Relaxed structures: InSbSe3

In InSbSe3, every Se atom was replaced by S or Te. Each began in the structure of InSbSe3, and the atoms and the lattice relaxed within its symmetry.

InSbSe3 (Cmc21), relaxed in r2SCAN+D3(BJ)-ATM (our DFT code):
{"group": "Cmc2_1", "cell": {"a": 3.953, "b": 19.895, "c": 6.839}, "sites": [["In", "4a", 0, 0.1589, 0.9971], ["Sb", "4a", 0, 0.351, 0.9926], ["Se", "4a", 0, 0.0757, 0.3255], ["Se", "4a", 0, 0.2544, 0.6474], ["Se", "4a", 0, 0.416, 0.3362]]}

InSbSe3 (Cmc21), relaxed in HSE06+D3(BJ) (our DFT code):
{"group": "Cmc2_1", "cell": {"a": 3.916, "b": 19.236, "c": 6.69}, "sites": [["In", "4a", 0, 0.1574, 0.996], ["Sb", "4a", 0, 0.353, 0.9925], ["Se", "4a", 0, 0.0714, 0.3263], ["Se", "4a", 0, 0.2535, 0.6465], ["Se", "4a", 0, 0.4204, 0.3375]]}

InSbS3 (Cmc21), relaxed in LDA (CP2K):
{"group": "Cmc2_1", "cell": {"a": 3.768, "b": 18.428, "c": 6.512}, "sites": [["In", "4a", 0, 0.1547, 0.5019], ["S", "4a", 0, 0.0724, 0.174], ["S", "4a", 0, 0.2557, 0.8547], ["S", "4a", 0, 0.4196, 0.1635], ["Sb", "4a", 0, 0.3524, 0.5071]]}

InSbTe3 (Cmc21), unstable to distortion according to a learned potential, relaxed in rVV10 (our DFT code):
{"group": "Cmc2_1", "cell": {"a": 4.375, "b": 21.005, "c": 7.383}, "sites": [["In", "4a", 0, 0.1553, 0.5086], ["Sb", "4a", 0, 0.3511, 0.5074], ["Te", "4a", 0, 0.0709, 0.1709], ["Te", "4a", 0, 0.2523, 0.8491], ["Te", "4a", 0, 0.4243, 0.1651]]}

InSbTe3 (Cmc21), unstable to distortion according to a learned potential, relaxed in r2SCAN+D3(BJ)-ATM (our DFT code):
{"group": "Cmc2_1", "cell": {"a": 4.263, "b": 21.212, "c": 7.255}, "sites": [["In", "4a", 0, 0.1589, 0.5074], ["Sb", "4a", 0, 0.3486, 0.5071], ["Te", "4a", 0, 0.0762, 0.1736], ["Te", "4a", 0, 0.252, 0.8482], ["Te", "4a", 0, 0.4185, 0.1649]]}

InSbTe3 (Cmc21), unstable to distortion according to a learned potential, relaxed in HSE06+D3(BJ) (our DFT code):
{"group": "Cmc2_1", "cell": {"a": 4.215, "b": 20.357, "c": 7.044}, "sites": [["In", "4a", 0, 0.1567, 0.9916], ["Sb", "4a", 0, 0.3509, 0.9923], ["Te", "4a", 0, 0.0705, 0.3294], ["Te", "4a", 0, 0.2518, 0.6486], ["Te", "4a", 0, 0.4242, 0.3369]]}

InSbTe3 (Cmc21), unstable to distortion according to a learned potential, relaxed in LDA (CP2K):
{"group": "Cmc2_1", "cell": {"a": 4.251, "b": 20.504, "c": 7.159}, "sites": [["In", "4a", 0, 0.1558, 0.9909], ["Sb", "4a", 0, 0.3499, 0.9929], ["Te", "4a", 0, 0.0714, 0.3266], ["Te", "4a", 0, 0.2521, 0.6517], ["Te", "4a", 0, 0.4239, 0.3367]]}

InSbS3 (Cmc21), held on the lattice of InSbSe3, relaxed in r2SCAN+D3(BJ) (our DFT code):
{"group": "Cmc2_1", "cell": {"a": 3.951, "b": 19.792, "c": 6.823}, "sites": [["In", "4a", 0, 0.1586, 0.0038], ["S", "4a", 0, 0.0878, 0.3328], ["S", "4a", 0, 0.2584, 0.6373], ["S", "4a", 0, 0.4049, 0.3312], ["Sb", "4a", 0, 0.3449, 0.9937]]}

InSbS3 (Cmc21), held on the lattice of InSbSe3, relaxed in rVV10 (our DFT code):
{"group": "Cmc2_1", "cell": {"a": 4.049, "b": 19.734, "c": 6.987}, "sites": [["In", "4a", 0, 0.1534, 0.0047], ["S", "4a", 0, 0.085, 0.3358], ["S", "4a", 0, 0.2599, 0.6359], ["S", "4a", 0, 0.4093, 0.3291], ["Sb", "4a", 0, 0.3452, 0.9933]]}

InSbS3 (Cmc21), held on the lattice of InSbSe3, relaxed in r2SCAN+D3(BJ)-ATM (our DFT code):
{"group": "Cmc2_1", "cell": {"a": 3.953, "b": 19.893, "c": 6.838}, "sites": [["In", "4a", 0, 0.1588, 0.0042], ["S", "4a", 0, 0.0888, 0.3332], ["S", "4a", 0, 0.2586, 0.637], ["S", "4a", 0, 0.404, 0.3307], ["Sb", "4a", 0, 0.3442, 0.9938]]}

InSbS3 (Cmc21), held on the lattice of InSbSe3, relaxed in HSE06+D3(BJ) (our DFT code):
{"group": "Cmc2_1", "cell": {"a": 3.916, "b": 19.24, "c": 6.69}, "sites": [["In", "4a", 0, 0.1577, 0.4972], ["S", "4a", 0, 0.0839, 0.1668], ["S", "4a", 0, 0.2574, 0.8637], ["S", "4a", 0, 0.4086, 0.1677], ["Sb", "4a", 0, 0.347, 0.5058]]}

InSbS3 (Cmc21), held on the lattice of InSbSe3, relaxed in LDA (CP2K):
{"group": "Cmc2_1", "cell": {"a": 3.94, "b": 19.206, "c": 6.747}, "sites": [["In", "4a", 0, 0.1568, 0.0002], ["S", "4a", 0, 0.0847, 0.3288], ["S", "4a", 0, 0.2564, 0.6432], ["S", "4a", 0, 0.4086, 0.3343], ["Sb", "4a", 0, 0.3453, 0.9923]]}
